Relaxed structures: InAu3Sn3

Films of InAu3Sn3 were cut with (0001) or (10-11) faces. Each has the bulk's composition, and bare surfaces. Indices refer to the conventional cell of the ordered crystal (R-3). The in-plane lattice was held at the bulk's, and all atoms relaxed.

The (0001) surface of InAu3Sn3 (R-3), 11.9 Å film, relaxed in r2SCAN:
28
Lattice="8.091 0 0 -4.0455 7.007 0 0 0 22.5473" pbc="T T F"
Sn 1.262 2.486 6.346
Sn -2.523 4.671 6.346
Sn 1.262 6.857 6.346
Au 2.65 0.089 7.044
Au 6.689 2.251 7.044
Au 2.797 4.667 7.044
In 0 0 8.166
In 4.045 2.336 8.177
Au 5.521 0.128 9.476
Au 1.396 2.162 9.476
Au 5.219 4.717 9.476
Sn -1.279 2.563 10.197
Sn 2.465 4.618 10.197
Sn -1.186 6.833 10.197
Sn 5.625 0.054 12.351
Sn 1.279 2.108 12.351
Sn 5.232 4.845 12.351
Au -1.396 2.51 13.072
Au 2.57 4.543 13.072
Au -1.174 6.961 13.072
In 4.045 2.336 14.37
In 0 4.671 14.381
Au 5.294 0.004 15.503
Au 1.402 2.42 15.503
Au 5.441 4.583 15.503
Sn 2.523 0 16.202
Sn -1.262 2.185 16.202
Sn 2.784 4.822 16.202

The (0001) surface of InAu3Sn3 (R-3), 11.9 Å film, relaxed in PBEsol:
28
Lattice="8.1144 0 0 -4.0572 7.0273 0 0 0 22.5473" pbc="T T F"
Sn 1.243 2.537 6.503
Sn -2.482 4.682 6.503
Sn 1.239 6.835 6.503
Au 2.634 0.13 7.119
Au 6.685 2.216 7.119
Au 2.852 4.681 7.119
In 0 0 8.252
In 4.057 2.342 8.275
Au 5.546 0.146 9.525
Au 1.411 2.152 9.525
Au 5.215 4.73 9.525
Sn -1.264 2.599 10.168
Sn 2.439 4.634 10.168
Sn -1.175 6.822 10.168
Sn 5.676 0.051 12.379
Sn 1.264 2.086 12.379
Sn 5.232 4.89 12.379
Au -1.411 2.533 13.022
Au 2.569 4.539 13.022
Au -1.158 6.982 13.022
In 4.057 2.342 14.273
In 0 4.685 14.295
Au 5.262 0.004 15.429
Au 1.429 2.468 15.429
Au 5.48 4.555 15.429
Sn 2.482 0.002 16.045
Sn 6.872 2.148 16.045
Sn 2.818 4.877 16.045

The (10-11) surface of InAu3Sn3 (R-3), 13.1 Å film, relaxed in r2SCAN:
28
Lattice="7.7419 -0.1152 0 -3.4123 6.9503 0 0 0 25.201" pbc="T T F"
Sn 3.255 0.068 6.882
Sn 3.017 3.299 7.103
Au 5.275 1.777 7.706
Au 1.059 1.432 7.829
In 3.335 6.355 7.833
Sn -0.429 3.539 8.757
Au 4.602 4.234 9.244
Au 0.871 5.921 9.245
Sn -1.757 6.686 9.982
In 2.201 3.689 10.632
Au 0.1 1.861 11.073
Sn 5.735 -0.044 11.359
Sn 5.244 3.062 11.628
Au 3.148 1.146 11.907
Au 2.318 4.97 13.294
Sn 0.222 3.053 13.573
Sn -0.269 6.159 13.842
Au 5.365 4.255 14.128
In 3.265 2.426 14.569
Sn 3.81 6.379 15.219
Au 4.595 0.194 15.956
Au 0.864 1.882 15.957
Sn 5.895 2.576 16.444
Au 4.407 4.684 17.372
In -1.281 6.71 17.368
Au 0.191 4.338 17.495
Sn 2.449 2.816 18.098
Sn 2.211 6.047 18.319

The (10-11) surface of InAu3Sn3 (R-3), 13.1 Å film, relaxed in PBEsol:
28
Lattice="7.5827 -0.0005 0 -3.2405 6.8554 0 0 0 25.201" pbc="T T F"
Sn 3.353 0.295 6.948
Sn 2.719 3.73 7.112
Au 5.072 2.298 7.525
In 6.656 0.119 8.102
Au 1.426 1.603 8.365
Sn -0.456 3.62 8.732
Au 4.44 4.595 9.162
Au 1.058 5.837 9.214
Sn -1.46 6.539 10.335
In 2.201 3.571 10.541
Au 0.004 1.861 11.001
Sn 5.594 0.035 11.414
Sn 5.187 3.357 11.599
Au 3.203 1.381 12.052
Au 2.241 4.775 13.149
Sn 0.258 2.799 13.602
Sn -0.149 6.122 13.787
Au 5.44 4.295 14.2
In 3.244 2.586 14.66
Sn 3.664 6.473 14.866
Au 4.386 0.32 15.987
Au 1.005 1.561 16.039
Sn 5.901 2.536 16.469
Au 4.019 4.554 16.836
In -1.212 6.037 17.099
Au 0.373 3.858 17.676
Sn 2.726 2.426 18.089
Sn 2.092 5.861 18.253
